Relaxed structures: Cd5S3Se2

Films of Cd5S3Se2 with (11-20) faces were cut to different thicknesses. Each has the bulk's composition, and bare surfaces. Indices refer to the conventional cell of the ordered crystal (R3m). On the cubic axes of the simpler crystal in which S and Se aren't told apart, (11-20) is of the type {110}. The in-plane lattice was held at the bulk's, and all atoms relaxed.

Cd5S3Se2 (R3m), relaxed in PBE (VASP):
{"group": "R3m", "cell": {"a": 4.269, "c": 52.351}, "sites": [["Cd", "3a", 0, 0, 0.2023], ["Cd", "3a", 0, 0, 0.4012], ["Cd", "3a", 0, 0, 0.6], ["Cd", "3a", 0, 0, 0.7989], ["Cd", "3a", 0, 0, 0.9978], ["S", "3a", 0, 0, 0.2513], ["S", "3a", 0, 0, 0.4502], ["S", "3a", 0, 0, 0.6491], ["Se", "3a", 0, 0, 0.0491], ["Se", "3a", 0, 0, 0.8502]]}

The (11-20) surface of Cd5S3Se2 (R3m), 4.3 Å film, relaxed in PBE (VASP):
20
Lattice="17.6241 0 0 -1.0342 7.3217 0 0 0 15.1345" pbc="T T F"
Se 14.661 3.156 6.187
Se 7.402 4.582 6.185
S 11.557 0.204 6.395
S 4.3 1.628 6.4
S 0.167 6.102 6.405
Cd 13.827 0.889 7.214
Cd 6.567 2.321 7.222
Cd 16.977 3.866 7.191
Cd 9.717 5.29 7.194
Cd 2.44 6.739 7.235
Cd 17.494 0.205 7.943
Cd 10.234 1.629 7.94
Cd 2.957 3.079 7.9
Cd 13.31 4.549 7.92
Cd 6.05 5.982 7.912
S 0.684 2.441 8.73
S 11.04 3.865 8.739
S 3.783 5.289 8.735
Se 7.919 0.921 8.95
Se 14.144 6.817 8.947

The (11-20) surface of Cd5S3Se2 (R3m), 6.4 Å film, relaxed in PBE (VASP):
30
Lattice="17.6241 0 0 -1.0342 7.3217 0 0 0 17.2691" pbc="T T F"
Se 14.528 3.327 6.255
Se 7.252 4.771 6.253
S 11.425 0.321 6.421
S 4.122 1.777 6.426
S 0.092 6.185 6.432
Cd 13.807 0.898 6.848
Cd 6.506 2.352 6.851
Cd 17 3.843 6.911
Cd 9.723 5.287 6.914
Cd 2.465 6.742 6.929
Se 7.884 0.969 8.635
Cd 10.564 1.327 8.635
S 0.644 2.454 8.635
Cd 3.226 2.779 8.635
S 11.001 3.902 8.635
Cd 13.599 4.198 8.635
S 3.741 5.338 8.635
Cd 6.331 5.641 8.635
Se 14.149 6.841 8.635
Cd -0.795 7.196 8.635
Cd 2.465 6.742 10.34
Cd 13.807 0.898 10.422
Cd 6.506 2.352 10.418
Cd 17 3.843 10.358
Cd 9.723 5.287 10.355
S 11.425 0.321 10.848
S 4.122 1.777 10.843
S 0.092 6.185 10.837
Se 14.528 3.327 11.014
Se 7.252 4.771 11.016

The (11-20) surface of Cd5S3Se2 (R3m), 8.5 Å film, relaxed in PBE (VASP):
40
Lattice="17.6241 0 0 -1.0342 7.3217 0 0 0 19.4036" pbc="T T F"
Se 14.569 3.299 6.164
Se 7.264 4.748 6.163
S 11.434 0.317 6.411
S 4.144 1.764 6.411
S 0.08 6.181 6.425
Cd 13.787 0.943 6.963
Cd 6.497 2.389 6.97
Cd 9.662 5.326 7.035
Cd 16.965 3.872 7.05
Cd 2.411 6.782 7.07
Cd 13.506 4.291 8.383
Cd 6.225 5.731 8.398
Cd 10.504 1.402 8.5
Cd 3.183 2.85 8.49
Cd -0.884 7.277 8.493
Se 7.851 1.004 8.736
S 0.63 2.493 8.723
S 10.963 3.946 8.7
S 3.686 5.38 8.729
Se 14.091 6.883 8.742
S 11.48 0.285 10.704
S 4.204 1.719 10.675
Se 14.608 3.222 10.661
Se 7.333 4.664 10.668
S 0.113 6.154 10.68
Cd -0.367 3.617 10.91
Cd 9.987 5.063 10.904
Cd 2.666 6.511 10.914
Cd 14.023 0.63 11.021
Cd 6.742 2.07 11.006
Cd 2.928 3.121 12.334
Cd 17.482 0.211 12.353
Cd 10.179 1.665 12.369
Cd 13.27 4.604 12.44
Cd 5.98 6.05 12.434
S 0.597 2.52 12.979
S 10.917 3.977 12.992
S 3.627 5.425 12.993
Se 7.781 1.087 13.24
Se 14.052 6.96 13.24
